Relaxed structures: WS2

Hydrostatic pressure was applied to WS2. The atoms and the lattice relaxed at each pressure.

WS2 (R3m), at 0.5 GPa, relaxed in r2SCAN+D3(BJ) (VASP):
{"group": "R3m", "cell": {"a": 3.167, "c": 18.4}, "sites": [["S", "3a", 0, 0, 0.5812], ["S", "3a", 0, 0, 0.7508], ["W", "3a", 0, 0, 0.9993]]}

WS2 (R3m), at 0.5 GPa, relaxed in r2SCAN+rVV10 (VASP):
{"group": "R3m", "cell": {"a": 3.165, "c": 18.515}, "sites": [["S", "3a", 0, 0, 0.2497], ["S", "3a", 0, 0, 0.4183], ["W", "3a", 0, 0, 0.0007]]}

WS2 (R3m), at 0.5 GPa, relaxed in HSE06+D3(BJ) (VASP):
{"group": "R3m", "cell": {"a": 3.118, "c": 17.669}, "sites": [["S", "3a", 0, 0, 0.5779], ["S", "3a", 0, 0, 0.7541], ["W", "3a", 0, 0, 0.9993]]}

WS2 (R3m), at 1 GPa, relaxed in r2SCAN+D3(BJ) (VASP):
{"group": "R3m", "cell": {"a": 3.163, "c": 18.266}, "sites": [["S", "3a", 0, 0, 0.5806], ["S", "3a", 0, 0, 0.7514], ["W", "3a", 0, 0, 0.9993]]}

WS2 (R3m), at 1 GPa, relaxed in rev-vdW-DF2 (VASP):
{"group": "R3m", "cell": {"a": 3.165, "c": 18.236}, "sites": [["S", "3a", 0, 0, 0.5795], ["S", "3a", 0, 0, 0.7524], ["W", "3a", 0, 0, 0.9993]]}

WS2 (R3m), at 1 GPa, relaxed in r2SCAN+rVV10 (VASP):
{"group": "R3m", "cell": {"a": 3.162, "c": 18.37}, "sites": [["S", "3a", 0, 0, 0.249], ["S", "3a", 0, 0, 0.419], ["W", "3a", 0, 0, 0.0007]]}

WS2 (R3m), at 1 GPa, relaxed in HSE06+D3(BJ) (VASP):
{"group": "R3m", "cell": {"a": 3.114, "c": 17.583}, "sites": [["S", "3a", 0, 0, 0.2455], ["S", "3a", 0, 0, 0.4226], ["W", "3a", 0, 0, 0.0006]]}

WS2 (R3m), at 1.5 GPa, relaxed in r2SCAN+D3(BJ) (VASP):
{"group": "R3m", "cell": {"a": 3.16, "c": 18.147}, "sites": [["S", "3a", 0, 0, 0.58], ["S", "3a", 0, 0, 0.752], ["W", "3a", 0, 0, 0.9993]]}

WS2 (R3m), at 1.5 GPa, relaxed in r2SCAN+rVV10 (VASP):
{"group": "R3m", "cell": {"a": 3.158, "c": 18.243}, "sites": [["S", "3a", 0, 0, 0.5804], ["S", "3a", 0, 0, 0.7516], ["W", "3a", 0, 0, 0.9993]]}

WS2 (R3m), at 1.5 GPa, relaxed in HSE06+D3(BJ) (VASP):
{"group": "R3m", "cell": {"a": 3.111, "c": 17.513}, "sites": [["S", "3a", 0, 0, 0.5771], ["S", "3a", 0, 0, 0.7549], ["W", "3a", 0, 0, 0.9994]]}

WS2 (R3m), at 2 GPa, relaxed in r2SCAN+D3(BJ) (VASP):
{"group": "R3m", "cell": {"a": 3.157, "c": 18.04}, "sites": [["S", "3a", 0, 0, 0.5795], ["S", "3a", 0, 0, 0.7525], ["W", "3a", 0, 0, 0.9993]]}

WS2 (R3m), at 2 GPa, relaxed in rev-vdW-DF2 (VASP):
{"group": "R3m", "cell": {"a": 3.158, "c": 18.004}, "sites": [["S", "3a", 0, 0, 0.2464], ["S", "3a", 0, 0, 0.4216], ["W", "3a", 0, 0, 0.0006]]}

WS2 (R3m), at 2 GPa, relaxed in r2SCAN+rVV10 (VASP):
{"group": "R3m", "cell": {"a": 3.155, "c": 18.13}, "sites": [["S", "3a", 0, 0, 0.5798], ["S", "3a", 0, 0, 0.7521], ["W", "3a", 0, 0, 0.9993]]}

WS2 (R3m), at 2 GPa, relaxed in HSE06+D3(BJ) (VASP):
{"group": "R3m", "cell": {"a": 3.108, "c": 17.434}, "sites": [["S", "3a", 0, 0, 0.5767], ["S", "3a", 0, 0, 0.7553], ["W", "3a", 0, 0, 0.9994]]}
